Relaxed structures: HfTiS2Se2

Sheets with different numbers of (100) layers were taken from layered HfTiS2Se2, stacked as in the bulk. Indices refer to the conventional cell of the ordered crystal (Pm). Each sheet stands free in vacuum, and its atoms and in-plane lattice relaxed.

A sheet of HfTiS2Se2 (Pm), 1 layer, relaxed in PBE+D3(BJ) (GPAW):
6
Lattice="6.1641 0 0 0 3.5622 0 0 0 16.1548" pbc="T T F"
Se 1.979 0 6.477
S 5.212 1.781 6.708
Ti 6.135 0 8.076
Hf 3.115 1.781 8.114
S 4.162 0 9.537
Se 0.972 1.781 9.678

A sheet of HfTiS2Se2 (Pm), 2 layers, relaxed in PBE+D3(BJ) (GPAW):
12
Lattice="6.1541 0 0 0 3.5569 0 0 0 21.9958" pbc="T T F"
Se 1.974 0 6.453
S 5.199 1.778 6.675
Ti 6.118 0 8.059
Hf 3.114 1.778 8.084
S 4.152 0 9.522
Se 0.964 1.778 9.637
Se 2.056 0 12.361
S 5.266 1.778 12.561
Ti 0.048 0 13.924
Hf 3.187 1.778 13.997
S 4.236 0 15.413
Se 1.034 1.778 15.54
